CaTaBiO6 (F-43m)

CaTaBiO6 was built from CaTaNbO6 (F-43m; itself made from CaTa2O6 by substitution) by replacing Nb by Bi.

The geometry is from PBEsol (ABINIT, 42 Ha cutoff) under symmetry constraints. Single-point runs followed with rSCAN (VASP) and PBE (GPAW). Values from the machine-learned potential MACE-MPA-0+D3(BJ) follow a separate relaxation.

Computing times, on virtual CPUs of a shared server
Method | k-points | One run
PBEsol (ABINIT) | 6×6×6 | 1.9 min on 8 CPUs
PBE (GPAW) | 6×6×6 | not given
rSCAN (VASP) | 6×6×6 | not given
MACE-MPA-0+D3(BJ) | n/a | under 1 s on 1 CPU
One run is the wall time to compute the 9-atom cell from scratch, at fixed geometry with those k-points, plus any analysis of its bands, orbitals and charges, which differs between methods.

A machine-learned potential finds that this structure, once disturbed, distorts and gains at least 104 meV per atom. Spin-orbit coupling is left out of the properties listed below, though the crystal holds Bi.

Property | Method and value
Band gap (eV) | rSCAN gives 1.44, PBE gives 1.18
Volume per atom (Å³) | PBEsol gives 14.35, MACE-MPA-0+D3(BJ) gives 14.87

Local-orbital PBE in the program SIESTA disagrees on the band gap, giving 0.15 eV.

At 0 K, MACE-MPA-0+D3(BJ) finds it unstable, with imaginary vibration at the zone centre (down to 204i cm⁻¹).

Cubic, F-43m (No. 216), with a = 8.023 Å
O 24g (0.007, 1/4, 1/4)
Ca 4b (0, 0, 1/2)
Bi 4d (1/4, 1/4, 3/4)
Ta 4c (1/4, 1/4, 1/4)